Relaxed structures: Ta5W4Zn

The outermost plane of Ta on both faces of a (101) film of Ta5W4Zn was replaced by V, Nb or Hf. The film has 40 atoms in its cell. They relaxed, at the in-plane lattice that an earlier step gave it.

A (101) film of Ta5W4Zn, about 13 Å thick ({510} on the underlying cubic axes), relaxed in PBEsol:
40
Lattice="15.9684 0 0 0 3.2351 0 0 0 25.0607" pbc="T T F"
Ta 9.141 0 6.729
W 1.479 1.618 6.81
Ta 12.27 0 7.275
W 4.063 1.618 7.254
Zn 7.06 1.618 7.343
Ta 15.455 0 7.776
W 10.392 1.618 8.323
Ta 2.435 0 8.692
Ta 5.465 0 8.892
W 13.505 1.618 8.971
Ta 8.437 0 9.466
W 0.564 1.618 9.775
Ta 11.538 0 10.269
W 3.769 1.618 10.445
Zn 6.631 1.618 10.824
Ta 14.656 0 10.966
W 9.579 1.618 11.453
Ta 1.828 0 11.732
W 12.769 1.618 12.162
Ta 4.899 0 12.303
Ta 7.792 0 12.757
W 15.89 1.618 12.898
Ta 10.863 0 13.329
W 3.112 1.618 13.608
Ta 14.004 0 14.095
Zn 6.06 1.618 14.236
W 8.923 1.618 14.616
Ta 1.154 0 14.792
W 12.127 1.618 15.285
Ta 4.254 0 15.594
W 15.154 1.618 16.089
Ta 7.226 0 16.168
Ta 10.256 0 16.369
W 2.3 1.618 16.738
Ta 13.205 0 17.285
Zn 5.631 1.618 17.718
Ta 0.421 0 17.786
W 8.628 1.618 17.807
Ta 3.55 0 18.331
W 11.212 1.618 18.25

A (101) film of Ta5W4Zn, about 13 Å thick ({510} on the underlying cubic axes), relaxed in r2SCAN:
40
Lattice="15.9684 0 0 0 3.2351 0 0 0 25.0607" pbc="T T F"
Ta 9.138 0 6.658
W 1.505 1.618 6.738
Ta 12.273 0 7.224
W 4.049 1.618 7.171
Zn 7.075 1.618 7.318
Ta 15.457 0 7.733
W 10.381 1.618 8.271
Ta 2.434 0 8.649
Ta 5.451 0 8.862
W 13.498 1.618 8.932
Ta 8.435 0 9.431
W 0.562 1.618 9.743
Ta 11.53 0 10.244
W 3.769 1.618 10.417
Zn 6.634 1.618 10.806
Ta 14.654 0 10.95
W 9.576 1.618 11.439
Ta 1.827 0 11.718
W 12.766 1.618 12.158
Ta 4.897 0 12.3
Ta 7.794 0 12.761
W 15.894 1.618 12.903
Ta 10.864 0 13.343
W 3.115 1.618 13.621
Ta 14.005 0 14.11
Zn 6.057 1.618 14.255
W 8.922 1.618 14.643
Ta 1.161 0 14.816
W 12.129 1.618 15.318
Ta 4.256 0 15.63
W 15.162 1.618 16.129
Ta 7.24 0 16.199
Ta 10.257 0 16.412
W 2.31 1.618 16.789
Ta 13.202 0 17.328
Zn 5.616 1.618 17.742
Ta 0.418 0 17.837
W 8.642 1.618 17.89
W 11.187 1.618 18.322
Ta 3.554 0 18.403

A (101) film of Ta5W4Zn, about 13 Å thick ({510} on the underlying cubic axes), with V for the outermost Ta, spin-polarized, relaxed in PBEsol:
40
Lattice="15.9684 0 0 0 3.2351 0 0 0 24.6033" pbc="T T F"
V 9.418 0 6.398
W 1.475 1.618 6.583
W 4.056 1.618 7.034
Ta 12.23 0 7.054
Zn 7.416 1.618 7.305
Ta 15.446 0 7.561
W 10.346 1.618 8.092
Ta 2.448 0 8.463
Ta 5.522 0 8.618
W 13.495 1.618 8.744
Ta 8.466 0 9.313
W 0.568 1.618 9.55
Ta 11.546 0 10.032
W 3.785 1.618 10.201
Zn 6.638 1.618 10.606
Ta 14.657 0 10.738
W 9.579 1.618 11.234
Ta 1.829 0 11.498
W 12.765 1.618 11.933
Ta 4.911 0 12.043
Ta 7.781 0 12.56
W 15.894 1.618 12.67
Ta 10.862 0 13.106
W 3.112 1.618 13.37
Ta 14.003 0 13.865
Zn 6.053 1.618 13.997
W 8.906 1.618 14.402
Ta 1.145 0 14.571
W 12.123 1.618 15.053
Ta 4.225 0 15.29
W 15.164 1.618 15.859
Ta 7.169 0 15.986
Ta 10.243 0 16.14
W 2.345 1.618 16.511
Ta 13.213 0 17.043
Zn 5.275 1.618 17.299
Ta 0.461 0 17.549
W 8.635 1.618 17.569
W 11.217 1.618 18.021
V 3.273 0 18.205

A (101) film of Ta5W4Zn, about 13 Å thick ({510} on the underlying cubic axes), with V for the outermost Ta, spin-polarized, relaxed in r2SCAN (doubtful):
40
Lattice="15.9684 0 0 0 3.2351 0 0 0 24.6033" pbc="T T F"
V 9.411 0 6.208
W 1.505 1.618 6.52
Ta 12.211 0 7.012
W 4.054 1.618 6.952
Zn 7.413 1.618 7.267
Ta 15.448 0 7.528
W 10.334 1.618 8.03
Ta 2.45 0 8.424
Ta 5.503 0 8.585
W 13.487 1.618 8.708
Ta 8.474 0 9.264
W 0.569 1.618 9.521
Ta 11.542 0 9.999
W 3.786 1.618 10.182
Zn 6.642 1.618 10.584
Ta 14.658 0 10.724
W 9.577 1.618 11.21
Ta 1.829 0 11.486
W 12.762 1.618 11.928
Ta 4.903 0 12.045
Ta 7.789 0 12.558
W 15.897 1.618 12.676
Ta 10.863 0 13.118
W 3.114 1.618 13.394
Ta 14.001 0 13.879
Zn 6.049 1.618 14.019
W 8.906 1.618 14.421
Ta 1.15 0 14.604
W 12.122 1.618 15.082
Ta 4.217 0 15.339
W 15.172 1.618 15.895
Ta 7.188 0 16.018
Ta 10.242 0 16.179
W 2.358 1.618 16.573
Ta 13.212 0 17.076
Zn 5.279 1.618 17.336
Ta 0.48 0 17.591
W 8.637 1.618 17.651
W 11.186 1.618 18.084
V 3.28 0 18.396

A (101) film of Ta5W4Zn, about 13 Å thick ({510} on the underlying cubic axes), with Nb for the outermost Ta, relaxed in PBEsol:
40
Lattice="15.9684 0 0 0 3.2351 0 0 0 24.6033" pbc="T T F"
Nb 9.181 0 6.466
W 1.477 1.618 6.58
Ta 12.263 0 7.044
W 4.058 1.618 7.027
Zn 7.106 1.618 7.168
Ta 15.451 0 7.549
W 10.384 1.618 8.095
Ta 2.434 0 8.462
Ta 5.464 0 8.666
W 13.501 1.618 8.742
Ta 8.445 0 9.238
W 0.561 1.618 9.546
Ta 11.536 0 10.04
W 3.768 1.618 10.215
Zn 6.635 1.618 10.596
Ta 14.653 0 10.737
W 9.582 1.618 11.227
Ta 1.827 0 11.501
W 12.769 1.618 11.935
Ta 4.901 0 12.074
Ta 7.791 0 12.529
W 15.891 1.618 12.668
Ta 10.864 0 13.102
W 3.11 1.618 13.376
Ta 14.007 0 13.866
Zn 6.056 1.618 14.007
W 8.923 1.618 14.389
Ta 1.155 0 14.564
W 12.13 1.618 15.057
Ta 4.247 0 15.365
Ta 7.227 0 15.937
W 15.159 1.618 15.861
Ta 10.258 0 16.141
W 2.307 1.618 16.508
Ta 13.208 0 17.055
Zn 5.585 1.618 17.435
Ta 0.428 0 17.56
W 8.633 1.618 17.576
W 11.214 1.618 18.023
Nb 3.511 0 18.137

A (101) film of Ta5W4Zn, about 13 Å thick ({510} on the underlying cubic axes), with Nb for the outermost Ta, relaxed in r2SCAN:
40
Lattice="15.9684 0 0 0 3.2351 0 0 0 24.6033" pbc="T T F"
Nb 9.173 0 6.389
W 1.502 1.618 6.511
W 4.049 1.618 6.947
Ta 12.269 0 6.992
Zn 7.112 1.618 7.134
Ta 15.454 0 7.505
W 10.375 1.618 8.041
Ta 2.433 0 8.42
Ta 5.452 0 8.635
W 13.494 1.618 8.703
Ta 8.444 0 9.201
W 0.56 1.618 9.514
Ta 11.528 0 10.014
W 3.77 1.618 10.188
Zn 6.639 1.618 10.577
Ta 14.651 0 10.722
W 9.578 1.618 11.212
Ta 1.826 0 11.488
W 12.765 1.618 11.93
Ta 4.898 0 12.071
Ta 7.793 0 12.533
W 15.894 1.618 12.673
Ta 10.865 0 13.116
W 3.113 1.618 13.391
Ta 14.008 0 13.881
Zn 6.052 1.618 14.026
W 8.922 1.618 14.415
Ta 1.163 0 14.589
W 12.131 1.618 15.09
Ta 4.247 0 15.403
W 15.166 1.618 15.9
Ta 7.24 0 15.968
Ta 10.258 0 16.183
W 2.317 1.618 16.562
Ta 13.206 0 17.098
Zn 5.579 1.618 17.469
Ta 0.423 0 17.611
W 8.642 1.618 17.656
W 11.189 1.618 18.092
Nb 3.518 0 18.214

A (101) film of Ta5W4Zn, about 13 Å thick ({510} on the underlying cubic axes), with Hf for the outermost Ta, relaxed in PBEsol:
40
Lattice="15.9684 0 0 0 3.2351 0 0 0 24.6033" pbc="T T F"
Hf 9.186 0 6.235
W 1.482 1.618 6.581
W 4.07 1.618 7.043
Ta 12.282 0 7.06
Zn 7.179 1.618 7.238
Ta 15.461 0 7.551
W 10.371 1.618 8.065
Ta 2.442 0 8.467
Ta 5.487 0 8.665
W 13.513 1.618 8.755
Ta 8.472 0 9.256
W 0.569 1.618 9.554
Ta 11.537 0 10.015
W 3.776 1.618 10.22
Zn 6.648 1.618 10.599
Ta 14.662 0 10.742
W 9.582 1.618 11.222
Ta 1.829 0 11.509
W 12.769 1.618 11.926
Ta 4.905 0 12.064
Ta 7.786 0 12.539
W 15.891 1.618 12.677
Ta 10.862 0 13.094
W 3.109 1.618 13.381
Ta 13.998 0 13.861
Zn 6.044 1.618 14.004
W 8.915 1.618 14.383
Ta 1.154 0 14.588
W 12.123 1.618 15.049
Ta 4.219 0 15.347
W 15.147 1.618 15.848
Ta 7.205 0 15.938
Ta 10.249 0 16.136
W 2.32 1.618 16.538
Ta 13.199 0 17.053
Zn 5.513 1.618 17.365
Ta 0.409 0 17.543
W 8.621 1.618 17.561
W 11.21 1.618 18.022
Hf 3.505 0 18.368

A (101) film of Ta5W4Zn, about 13 Å thick ({510} on the underlying cubic axes), with Hf for the outermost Ta, relaxed in r2SCAN:
40
Lattice="15.9684 0 0 0 3.2351 0 0 0 24.6033" pbc="T T F"
Hf 9.132 0 6.164
W 1.502 1.618 6.508
Ta 12.271 0 7.012
W 4.059 1.618 6.963
Zn 7.154 1.618 7.168
Ta 15.46 0 7.506
W 10.354 1.618 8.014
Ta 2.438 0 8.421
Ta 5.469 0 8.634
W 13.5 1.618 8.715
Ta 8.465 0 9.21
W 0.564 1.618 9.519
Ta 11.526 0 9.991
W 3.773 1.618 10.193
Zn 6.647 1.618 10.58
Ta 14.657 0 10.725
W 9.578 1.618 11.207
Ta 1.826 0 11.491
W 12.766 1.618 11.923
Ta 4.896 0 12.065
Ta 7.795 0 12.539
W 15.894 1.618 12.68
Ta 10.865 0 13.112
W 3.113 1.618 13.396
Ta 14.003 0 13.878
Zn 6.044 1.618 14.024
W 8.918 1.618 14.41
Ta 1.165 0 14.613
W 12.127 1.618 15.085
Ta 4.226 0 15.393
W 15.159 1.618 15.889
Ta 7.223 0 15.97
Ta 10.253 0 16.182
W 2.337 1.618 16.589
Ta 13.199 0 17.097
Zn 5.537 1.618 17.435
Ta 0.421 0 17.591
W 8.632 1.618 17.64
W 11.189 1.618 18.095
Hf 3.559 0 18.439
